Relaxed structures: MgPt2In

In MgPt2In, one In atom in 8 was replaced by Zn, Hg or Pb. All runs used one cell of 32 atoms, in which the atoms and the lattice relaxed.

MgPt2In (P4/mmm), relaxed in SG4 (VASP):
{"group": "P4/mmm", "cell": {"a": 4.146, "c": 3.782}, "sites": [["In", "1c", 0.5, 0.5, 0], ["Mg", "1a", 0, 0, 0], ["Pt", "2e", 0, 0.5, 0.5]]}

MgPt2In (P4/mmm), relaxed in r2SCAN+SOC (our DFT code):
{"group": "P4/mmm", "cell": {"a": 4.173, "c": 3.783}, "sites": [["In", "1c", 0.5, 0.5, 0], ["Mg", "1a", 0, 0, 0], ["Pt", "2e", 0, 0.5, 0.5]]}

MgPt2In (P4/mmm), relaxed in HSE06 (our DFT code):
{"group": "P4/mmm", "cell": {"a": 4.175, "c": 3.781}, "sites": [["In", "1c", 0.5, 0.5, 0], ["Mg", "1a", 0, 0, 0], ["Pt", "2e", 0, 0.5, 0.5]]}

Zn substituting for In in MgPt2In (P4/mmm), 1 in 8, relaxed in r2SCAN (our DFT code):
{"group": "I4/mmm", "cell": {"a": 8.34, "c": 14.984}, "sites": [["In", "2a", 0, 0, 0], ["In", "4c", 0, 0.5, 0], ["In", "4d", 0, 0.5, 0.25], ["In", "4e", 0, 0, 0.2497], ["Mg", "8f", 0.25, 0.25, 0.25], ["Mg", "8h", 0.2451, 0.2451, 0.5], ["Pt", "16n", 0, 0.2459, 0.3768], ["Pt", "16n", 0, 0.2505, 0.1247], ["Zn", "2b", 0, 0, 0.5]]}

Zn substituting for In in MgPt2In (P4/mmm), 1 in 8, relaxed in PBEsol (our DFT code):
{"group": "I4/mmm", "cell": {"a": 8.274, "c": 15.03}, "sites": [["In", "2a", 0, 0, 0], ["In", "4c", 0, 0.5, 0], ["In", "4d", 0, 0.5, 0.25], ["In", "4e", 0, 0, 0.2496], ["Mg", "8f", 0.25, 0.25, 0.25], ["Mg", "8h", 0.2451, 0.2451, 0.5], ["Pt", "16n", 0, 0.246, 0.3767], ["Pt", "16n", 0, 0.2506, 0.1247], ["Zn", "2b", 0, 0, 0.5]]}

Zn substituting for In in MgPt2In (P4/mmm), 1 in 8, relaxed in SG4 (VASP):
{"group": "I4/mmm", "cell": {"a": 8.266, "c": 15.023}, "sites": [["In", "2a", 0, 0, 0], ["In", "4c", 0, 0.5, 0], ["In", "4d", 0, 0.5, 0.25], ["In", "4e", 0, 0, 0.2496], ["Mg", "8f", 0.25, 0.25, 0.25], ["Mg", "8h", 0.2451, 0.2451, 0.5], ["Pt", "16n", 0, 0.2461, 0.3767], ["Pt", "16n", 0, 0.2506, 0.1246], ["Zn", "2b", 0, 0, 0.5]]}

Zn substituting for In in MgPt2In (P4/mmm), 1 in 8, relaxed in r2SCAN+SOC (our DFT code):
{"group": "I4/mmm", "cell": {"a": 8.319, "c": 15.023}, "sites": [["In", "2a", 0, 0, 0], ["In", "4c", 0, 0.5, 0], ["In", "4d", 0, 0.5, 0.25], ["In", "4e", 0, 0, 0.2497], ["Mg", "8f", 0.25, 0.25, 0.25], ["Mg", "8h", 0.245, 0.245, 0.5], ["Pt", "16n", 0, 0.246, 0.3768], ["Pt", "16n", 0, 0.2505, 0.1247], ["Zn", "2b", 0, 0, 0.5]]}

Zn substituting for In in MgPt2In (P4/mmm), 1 in 8, relaxed in HSE06 (our DFT code):
{"group": "I4/mmm", "cell": {"a": 8.343, "c": 14.959}, "sites": [["In", "2a", 0, 0, 0], ["In", "4c", 0, 0.5, 0], ["In", "4d", 0, 0.5, 0.25], ["In", "4e", 0, 0, 0.2499], ["Mg", "8f", 0.25, 0.25, 0.25], ["Mg", "8h", 0.2452, 0.2452, 0.5], ["Pt", "16n", 0, 0.2466, 0.3765], ["Pt", "16n", 0, 0.2504, 0.1247], ["Zn", "2b", 0, 0, 0.5]]}

Hg substituting for In in MgPt2In (P4/mmm), 1 in 8, relaxed in r2SCAN (our DFT code):
{"group": "I4/mmm", "cell": {"a": 8.35, "c": 15.15}, "sites": [["Hg", "2b", 0, 0, 0.5], ["In", "2a", 0, 0, 0], ["In", "4c", 0, 0.5, 0], ["In", "4d", 0, 0.5, 0.25], ["In", "4e", 0, 0, 0.2493], ["Mg", "8f", 0.25, 0.25, 0.25], ["Mg", "8h", 0.2458, 0.2458, 0.5], ["Pt", "16n", 0, 0.2496, 0.124], ["Pt", "16n", 0, 0.2514, 0.3723]]}

Hg substituting for In in MgPt2In (P4/mmm), 1 in 8, relaxed in PBEsol (our DFT code):
{"group": "I4/mmm", "cell": {"a": 8.291, "c": 15.156}, "sites": [["Hg", "2b", 0, 0, 0.5], ["In", "2a", 0, 0, 0], ["In", "4c", 0, 0.5, 0], ["In", "4d", 0, 0.5, 0.25], ["In", "4e", 0, 0, 0.2493], ["Mg", "8f", 0.25, 0.25, 0.25], ["Mg", "8h", 0.2459, 0.2459, 0.5], ["Pt", "16n", 0, 0.2497, 0.1241], ["Pt", "16n", 0, 0.2511, 0.3726]]}

Hg substituting for In in MgPt2In (P4/mmm), 1 in 8, relaxed in SG4 (VASP):
{"group": "I4/mmm", "cell": {"a": 8.282, "c": 15.158}, "sites": [["Hg", "2b", 0, 0, 0.5], ["In", "2a", 0, 0, 0], ["In", "4c", 0, 0.5, 0], ["In", "4d", 0, 0.5, 0.25], ["In", "4e", 0, 0, 0.2493], ["Mg", "8f", 0.25, 0.25, 0.25], ["Mg", "8h", 0.246, 0.246, 0.5], ["Pt", "16n", 0, 0.2497, 0.1241], ["Pt", "16n", 0, 0.2512, 0.3726]]}

Hg substituting for In in MgPt2In (P4/mmm), 1 in 8, relaxed in r2SCAN+SOC (our DFT code):
{"group": "I4/mmm", "cell": {"a": 8.332, "c": 15.166}, "sites": [["Hg", "2b", 0, 0, 0.5], ["In", "2a", 0, 0, 0], ["In", "4c", 0, 0.5, 0], ["In", "4d", 0, 0.5, 0.25], ["In", "4e", 0, 0, 0.2492], ["Mg", "8f", 0.25, 0.25, 0.25], ["Mg", "8h", 0.2457, 0.2457, 0.5], ["Pt", "16n", 0, 0.2497, 0.124], ["Pt", "16n", 0, 0.2511, 0.3725]]}

Hg substituting for In in MgPt2In (P4/mmm), 1 in 8, relaxed in HSE06 (our DFT code):
{"group": "I4/mmm", "cell": {"a": 8.353, "c": 15.11}, "sites": [["Hg", "2b", 0, 0, 0.5], ["In", "2a", 0, 0, 0], ["In", "4c", 0, 0.5, 0], ["In", "4d", 0, 0.5, 0.25], ["In", "4e", 0, 0, 0.2495], ["Mg", "8f", 0.25, 0.25, 0.25], ["Mg", "8h", 0.2459, 0.2459, 0.5], ["Pt", "16n", 0, 0.2496, 0.1241], ["Pt", "16n", 0, 0.2515, 0.3725]]}

Pb substituting for In in MgPt2In (P4/mmm), 1 in 8, relaxed in r2SCAN (our DFT code):
{"group": "I4/mmm", "cell": {"a": 8.386, "c": 15.164}, "sites": [["In", "2a", 0, 0, 0], ["In", "4c", 0, 0.5, 0], ["In", "4d", 0, 0.5, 0.25], ["In", "4e", 0, 0, 0.2492], ["Mg", "8f", 0.25, 0.25, 0.25], ["Mg", "8h", 0.2486, 0.2486, 0], ["Pb", "2b", 0, 0, 0.5], ["Pt", "16n", 0, 0.2497, 0.1241], ["Pt", "16n", 0, 0.253, 0.3721]]}

Pb substituting for In in MgPt2In (P4/mmm), 1 in 8, relaxed in PBEsol (our DFT code):
{"group": "I4/mmm", "cell": {"a": 8.32, "c": 15.198}, "sites": [["In", "2a", 0, 0, 0], ["In", "4c", 0, 0.5, 0], ["In", "4d", 0, 0.5, 0.25], ["In", "4e", 0, 0, 0.2495], ["Mg", "8f", 0.25, 0.25, 0.25], ["Mg", "8h", 0.2485, 0.2485, 0], ["Pb", "2b", 0, 0, 0.5], ["Pt", "16n", 0, 0.2496, 0.1243], ["Pt", "16n", 0, 0.2529, 0.3724]]}

Pb substituting for In in MgPt2In (P4/mmm), 1 in 8, relaxed in SG4 (VASP):
{"group": "I4/mmm", "cell": {"a": 8.304, "c": 15.211}, "sites": [["In", "2a", 0, 0, 0], ["In", "4c", 0, 0.5, 0], ["In", "4d", 0, 0.5, 0.25], ["In", "4e", 0, 0, 0.2495], ["Mg", "8f", 0.25, 0.25, 0.25], ["Mg", "8h", 0.2484, 0.2484, 0], ["Pb", "2b", 0, 0, 0.5], ["Pt", "16n", 0, 0.2497, 0.1244], ["Pt", "16n", 0, 0.2527, 0.3727]]}

Pb substituting for In in MgPt2In (P4/mmm), 1 in 8, relaxed in r2SCAN+SOC (our DFT code):
{"group": "I4/mmm", "cell": {"a": 8.358, "c": 15.219}, "sites": [["In", "2a", 0, 0, 0], ["In", "4c", 0, 0.5, 0], ["In", "4d", 0, 0.5, 0.25], ["In", "4e", 0, 0, 0.2491], ["Mg", "8f", 0.25, 0.25, 0.25], ["Mg", "8h", 0.2487, 0.2487, 0], ["Pb", "2b", 0, 0, 0.5], ["Pt", "16n", 0, 0.2498, 0.1241], ["Pt", "16n", 0, 0.2528, 0.3722]]}

Pb substituting for In in MgPt2In (P4/mmm), 1 in 8, relaxed in HSE06 (our DFT code):
{"group": "I4/mmm", "cell": {"a": 8.367, "c": 15.187}, "sites": [["In", "2a", 0, 0, 0], ["In", "4c", 0, 0.5, 0], ["In", "4d", 0, 0.5, 0.25], ["In", "4e", 0, 0, 0.2491], ["Mg", "8f", 0.25, 0.25, 0.25], ["Mg", "8h", 0.2485, 0.2485, 0], ["Pb", "2b", 0, 0, 0.5], ["Pt", "16n", 0, 0.2498, 0.1242], ["Pt", "16n", 0, 0.2525, 0.3726]]}
